Relaxed structures: HfTi3C2N2

Biaxial strain was applied to HfTi3C2N2 in the (001) plane. Positive strain is tensile. Indices refer to the conventional cell of the ordered crystal (Pmmm). On the tetragonal axes of the simpler crystal in which Ti and Hf aren't told apart, (001) is of the type {100}. The atoms and the rest of the lattice relaxed, so that the only stress is the imposed one.

HfTi3C2N2 (Pmmm), relaxed in PBEsol (VASP):
{"group": "Pmmm", "cell": {"a": 3.075, "b": 4.313, "c": 6.166}, "sites": [["C", "2s", 0.5, 0, 0.2601], ["Hf", "1a", 0, 0, 0], ["N", "1e", 0, 0.5, 0], ["N", "1g", 0, 0.5, 0.5], ["Ti", "1c", 0, 0, 0.5], ["Ti", "2t", 0.5, 0.5, 0.2616]]}

HfTi3C2N2 (Pmmm), -1% biaxial strain in the (001) plane, relaxed in r2SCAN (VASP):
{"group": "Pmmm", "cell": {"a": 3.068, "b": 4.299, "c": 6.247}, "sites": [["C", "2s", 0.5, 0, 0.2591], ["Hf", "1a", 0, 0, 0], ["N", "1e", 0, 0.5, 0], ["N", "1g", 0, 0.5, 0.5], ["Ti", "1c", 0, 0, 0.5], ["Ti", "2t", 0.5, 0.5, 0.2626]]}

HfTi3C2N2 (Pmmm), -1% biaxial strain in the (001) plane, relaxed in PBEsol (VASP):
{"group": "Pmmm", "cell": {"a": 3.044, "b": 4.27, "c": 6.202}, "sites": [["C", "2s", 0.5, 0, 0.2601], ["Hf", "1a", 0, 0, 0], ["N", "1e", 0, 0.5, 0], ["N", "1g", 0, 0.5, 0.5], ["Ti", "1c", 0, 0, 0.5], ["Ti", "2t", 0.5, 0.5, 0.2623]]}

HfTi3C2N2 (Pmmm), -0.5% biaxial strain in the (001) plane, relaxed in r2SCAN (VASP):
{"group": "Pmmm", "cell": {"a": 3.084, "b": 4.32, "c": 6.23}, "sites": [["C", "2s", 0.5, 0, 0.2591], ["Hf", "1a", 0, 0, 0], ["N", "1e", 0, 0.5, 0], ["N", "1g", 0, 0.5, 0.5], ["Ti", "1c", 0, 0, 0.5], ["Ti", "2t", 0.5, 0.5, 0.2623]]}

HfTi3C2N2 (Pmmm), -0.5% biaxial strain in the (001) plane, relaxed in PBEsol (VASP):
{"group": "Pmmm", "cell": {"a": 3.06, "b": 4.292, "c": 6.184}, "sites": [["C", "2s", 0.5, 0, 0.2601], ["Hf", "1a", 0, 0, 0], ["N", "1e", 0, 0.5, 0], ["N", "1g", 0, 0.5, 0.5], ["Ti", "1c", 0, 0, 0.5], ["Ti", "2t", 0.5, 0.5, 0.262]]}

HfTi3C2N2 (Pmmm), +0.5% biaxial strain in the (001) plane, relaxed in r2SCAN (VASP):
{"group": "Pmmm", "cell": {"a": 3.115, "b": 4.364, "c": 6.196}, "sites": [["C", "2s", 0.5, 0, 0.259], ["Hf", "1a", 0, 0, 0], ["N", "1e", 0, 0.5, 0], ["N", "1g", 0, 0.5, 0.5], ["Ti", "1c", 0, 0, 0.5], ["Ti", "2t", 0.5, 0.5, 0.2616]]}

HfTi3C2N2 (Pmmm), +0.5% biaxial strain in the (001) plane, relaxed in PBEsol (VASP):
{"group": "Pmmm", "cell": {"a": 3.091, "b": 4.335, "c": 6.148}, "sites": [["C", "2s", 0.5, 0, 0.26], ["Hf", "1a", 0, 0, 0], ["N", "1e", 0, 0.5, 0], ["N", "1g", 0, 0.5, 0.5], ["Ti", "1c", 0, 0, 0.5], ["Ti", "2t", 0.5, 0.5, 0.2612]]}

HfTi3C2N2 (Pmmm), +1% biaxial strain in the (001) plane, relaxed in r2SCAN (VASP):
{"group": "Pmmm", "cell": {"a": 3.13, "b": 4.386, "c": 6.179}, "sites": [["C", "2s", 0.5, 0, 0.259], ["Hf", "1a", 0, 0, 0], ["N", "1e", 0, 0.5, 0], ["N", "1g", 0, 0.5, 0.5], ["Ti", "1c", 0, 0, 0.5], ["Ti", "2t", 0.5, 0.5, 0.2612]]}

HfTi3C2N2 (Pmmm), +1% biaxial strain in the (001) plane, relaxed in PBEsol (VASP):
{"group": "Pmmm", "cell": {"a": 3.106, "b": 4.356, "c": 6.131}, "sites": [["C", "2s", 0.5, 0, 0.26], ["Hf", "1a", 0, 0, 0], ["N", "1e", 0, 0.5, 0], ["N", "1g", 0, 0.5, 0.5], ["Ti", "1c", 0, 0, 0.5], ["Ti", "2t", 0.5, 0.5, 0.2608]]}

HfTi3C2N2 (Pmmm), +1% biaxial strain in the (001) plane, other dimensions held, relaxed in r2SCAN (VASP):
{"group": "Pmmm", "cell": {"a": 3.13, "b": 4.386, "c": 6.213}, "sites": [["C", "2s", 0.5, 0, 0.2589], ["Hf", "1a", 0, 0, 0], ["N", "1e", 0, 0.5, 0], ["N", "1g", 0, 0.5, 0.5], ["Ti", "1c", 0, 0, 0.5], ["Ti", "2t", 0.5, 0.5, 0.2617]]}

HfTi3C2N2 (Pmmm), +1% biaxial strain in the (001) plane, other dimensions held, relaxed in PBEsol (VASP):
{"group": "Pmmm", "cell": {"a": 3.106, "b": 4.356, "c": 6.166}, "sites": [["C", "2s", 0.5, 0, 0.2599], ["Hf", "1a", 0, 0, 0], ["N", "1e", 0, 0.5, 0], ["N", "1g", 0, 0.5, 0.5], ["Ti", "1c", 0, 0, 0.5], ["Ti", "2t", 0.5, 0.5, 0.2614]]}
